Relaxed structures: TiIr3

In TiIr3, every Ir atom was replaced by Ni or Ru. Each began in the structure of TiIr3, and the atoms and the lattice relaxed within its symmetry.

TiIr3 (Pm-3m), relaxed in SCAN (VASP):
{"group": "Pm-3m", "cell": {"a": 3.802}, "sites": [["Ir", "3c", 0, 0.5, 0.5], ["Ti", "1a", 0, 0, 0]]}

TiNi3 (Pm-3m), relaxed in LDA (ABINIT):
{"group": "Pm-3m", "cell": {"a": 3.519}, "sites": [["Ni", "3c", 0, 0.5, 0.5], ["Ti", "1a", 0, 0, 0]]}

TiNi3 (Pm-3m), relaxed in SCAN (VASP):
{"group": "Pm-3m", "cell": {"a": 3.556}, "sites": [["Ni", "3c", 0, 0.5, 0.5], ["Ti", "1a", 0, 0, 0]]}

TiNi3 (Pm-3m), relaxed in TM (VASP):
{"group": "Pm-3m", "cell": {"a": 3.565}, "sites": [["Ni", "3c", 0, 0.5, 0.5], ["Ti", "1a", 0, 0, 0]]}

TiNi3 (Pm-3m), relaxed in HSE06 (VASP):
{"group": "Pm-3m", "cell": {"a": 3.56}, "sites": [["Ni", "3c", 0, 0.5, 0.5], ["Ti", "1a", 0, 0, 0]]}

TiRu3 (Pm-3m), relaxed in LDA (ABINIT):
{"group": "Pm-3m", "cell": {"a": 3.78}, "sites": [["Ru", "3c", 0, 0.5, 0.5], ["Ti", "1a", 0, 0, 0]]}

TiRu3 (Pm-3m), relaxed in TM (VASP):
{"group": "Pm-3m", "cell": {"a": 3.827}, "sites": [["Ru", "3c", 0, 0.5, 0.5], ["Ti", "1a", 0, 0, 0]]}

TiNi3 (Pm-3m), held on the lattice of TiIr3, spin-polarized, relaxed in r2SCAN (VASP):
{"group": "Pm-3m", "cell": {"a": 3.857}, "sites": [["Ni", "3c", 0, 0.5, 0.5], ["Ti", "1a", 0, 0, 0]]}

TiNi3 (Pm-3m), held on the lattice of TiIr3, spin-polarized, relaxed in PBEsol (VASP):
{"group": "Pm-3m", "cell": {"a": 3.834}, "sites": [["Ni", "3c", 0, 0.5, 0.5], ["Ti", "1a", 0, 0, 0]]}

TiNi3 (Pm-3m), held on the lattice of TiIr3, spin-polarized, relaxed in LDA (ABINIT):
{"group": "Pm-3m", "cell": {"a": 3.808}, "sites": [["Ni", "3c", 0, 0.5, 0.5], ["Ti", "1a", 0, 0, 0]]}

TiNi3 (Pm-3m), held on the lattice of TiIr3, spin-polarized, relaxed in TM (VASP):
{"group": "Pm-3m", "cell": {"a": 3.841}, "sites": [["Ni", "3c", 0, 0.5, 0.5], ["Ti", "1a", 0, 0, 0]]}
